Tetragonal TaTcIrIn from first principles

This crystal was modelled from TaTcIrAl (F-43m) by rearranging the Al and Ta atoms into a pattern of space group P42/mmc, then replacing Al by In.

How was it computed?
We optimised the atoms and lattice with plane-wave r2SCAN in VASP, keeping the symmetry. For comparison we relaxed it with PBEsol (VASP) and the machine-learned potential PET-OMAD-S.

Computing times, on virtual CPUs of a shared Intel Xeon server
Method | k-points | One run
r2SCAN (VASP) | 8×8×6 | 3.3 min on 2 CPUs
PBEsol (VASP) | 8×8×6 | 2.4 min on 1 CPU
LAK (VASP) | 8×8×6 | 5.9 min on 2 CPUs
mBEEF (VASP) | 8×8×6 | 4.3 min on 2 CPUs
HSE06 (VASP) | 8×8×6 | 57 min on 16 CPUs
PET-OMAD-S | n/a | under 1 s on 1 CPU
One run is the wall time to compute the 8-atom cell from scratch, at fixed geometry with those k-points, plus any analysis of its bands, orbitals and charges, which differs between methods. HSE06 (VASP) takes its exact exchange from every second k-point along each axis.

The density of states is a broadened average over interpolated bands, and can be 20% or more from the value at the Fermi level itself.

What does the calculation predict?
Formation energy (eV/atom): r2SCAN gives −0.309, PBEsol gives −0.214, PET-OMAD-S gives −0.180
Volume per atom (Å³): r2SCAN gives 16.31, PBEsol gives 16.01, PET-OMAD-S gives 16.02
Bulk modulus (GPa): PET-OMAD-S gives 234
Density of states at E_F (states/eV per atom): r2SCAN gives 0.12, PBEsol gives 0.16

It has no band gap in r2SCAN, and the states at the Fermi level are mainly Ta d and Tc d. It has none in HSE06 either.

What is known of its stability?
At 0 K, PET-OMAD-S finds no imaginary vibration in a supercell of 64 atoms.

Where are the atoms?
Tetragonal, P42/mmc (No. 131), with a = 4.484 Å, c = 6.488 Å
In 2e (0, 0, 1/4)
Ta 2f (1/2, 1/2, 1/4)
Tc 2c (0, 1/2, 0)
Ir 2d (1/2, 0, 0)